Relaxed structures: Ga6AlAs6Sb

Biaxial strain was applied to Ga6AlAs6Sb in the (001) plane. Positive strain is tensile. Indices refer to the conventional cell of the ordered crystal (Cm). The atoms and the rest of the lattice relaxed, so that the only stress is the imposed one.

Ga6AlAs6Sb (Cm), -1.6% biaxial strain in the (001) plane, relaxed in PBEsol (GPAW):
14
Lattice="-5.7699 -3.8344 0.0286 -6.9282 0.0006 0.0285 1.2019 0.363 -12.2979" pbc="T T T"
Sb -1.109 -0.335 -11.869
Al -8.075 -2.438 -10.328
As -10.383 -3.134 -10.016
Ga -4.618 -1.394 -8.751
As -6.907 -2.085 -8.21
Ga -1.133 -0.342 -6.946
As -3.46 -1.045 -6.6
Ga -10.379 -3.133 -5.275
As 0.023 0.007 -4.803
Ga -6.906 -2.085 -3.481
As -9.227 -2.786 -3.133
Ga -3.469 -1.047 -1.885
As -5.739 -1.733 -1.335
Ga -12.566 -3.794 0.035

Ga6AlAs6Sb (Cm), -0.8% biaxial strain in the (001) plane, relaxed in PBEsol (GPAW):
14
Lattice="-5.8168 -3.8655 0.0148 -6.9845 0.0006 0.0147 1.1869 0.3585 -12.2182" pbc="T T T"
Sb -1.136 -0.343 -11.794
Al -8.167 -2.466 -10.284
As -10.485 -3.165 -9.972
Ga -4.677 -1.412 -8.707
As -6.978 -2.107 -8.174
Ga -1.16 -0.35 -6.908
As -3.499 -1.056 -6.564
Ga -10.476 -3.163 -5.264
As 0.015 0.005 -4.772
Ga -6.972 -2.105 -3.476
As -9.305 -2.809 -3.13
Ga -3.504 -1.058 -1.882
As -5.784 -1.746 -1.338
Ga -12.671 -3.825 0.005

Ga6AlAs6Sb (Cm), +0.8% biaxial strain in the (001) plane, relaxed in PBEsol (GPAW):
14
Lattice="-5.9106 -3.9279 -0.0154 -7.0972 0.0006 -0.0155 1.1535 0.3484 -12.0623" pbc="T T T"
Sb -1.196 -0.361 -11.648
Al -8.353 -2.522 -10.202
As -10.692 -3.228 -9.892
Ga -4.796 -1.448 -8.622
As -7.123 -2.151 -8.107
Ga -1.214 -0.366 -6.835
As -3.579 -1.08 -6.494
Ga -10.672 -3.222 -5.25
As -0.001 0 -4.712
Ga -7.104 -2.145 -3.471
As -9.462 -2.857 -3.13
Ga -3.572 -1.079 -1.876
As -5.877 -1.774 -1.347
Ga -12.879 -3.889 -0.058

Ga6AlAs6Sb (Cm), +1.6% biaxial strain in the (001) plane, relaxed in PBEsol (GPAW):
14
Lattice="-5.9576 -3.9591 -0.0317 -7.1535 0.0006 -0.0317 1.1355 0.3429 -11.9859" pbc="T T T"
Sb -1.228 -0.371 -11.577
Al -8.447 -2.55 -10.164
As -10.796 -3.26 -9.856
Ga -4.856 -1.466 -8.581
As -7.197 -2.173 -8.076
Ga -1.241 -0.375 -6.8
As -3.62 -1.093 -6.462
Ga -10.77 -3.252 -5.245
As -0.011 -0.003 -4.683
Ga -7.17 -2.165 -3.47
As -9.541 -2.881 -3.133
Ga -3.607 -1.089 -1.875
As -5.923 -1.788 -1.353
Ga -12.984 -3.92 -0.092

Ga6AlAs6Sb (Cm), +1.6% biaxial strain in the (001) plane, other dimensions held, relaxed in PBEsol (GPAW):
14
Lattice="-5.9576 -3.9591 -0.0007 -7.1535 0.0006 -0.0003 1.1888 0.3576 -12.1405" pbc="T T T"
Sb -1.179 -0.357 -11.715
Al -8.398 -2.537 -10.251
As -10.753 -3.247 -9.928
Ga -4.814 -1.455 -8.664
As -7.162 -2.163 -8.144
Ga -1.209 -0.366 -6.88
As -3.592 -1.085 -6.523
Ga -10.746 -3.245 -5.256
As 0.009 0.002 -4.743
Ga -7.154 -2.16 -3.479
As -9.53 -2.878 -3.124
Ga -3.599 -1.087 -1.878
As -5.92 -1.787 -1.342
Ga -12.984 -3.92 -0.029
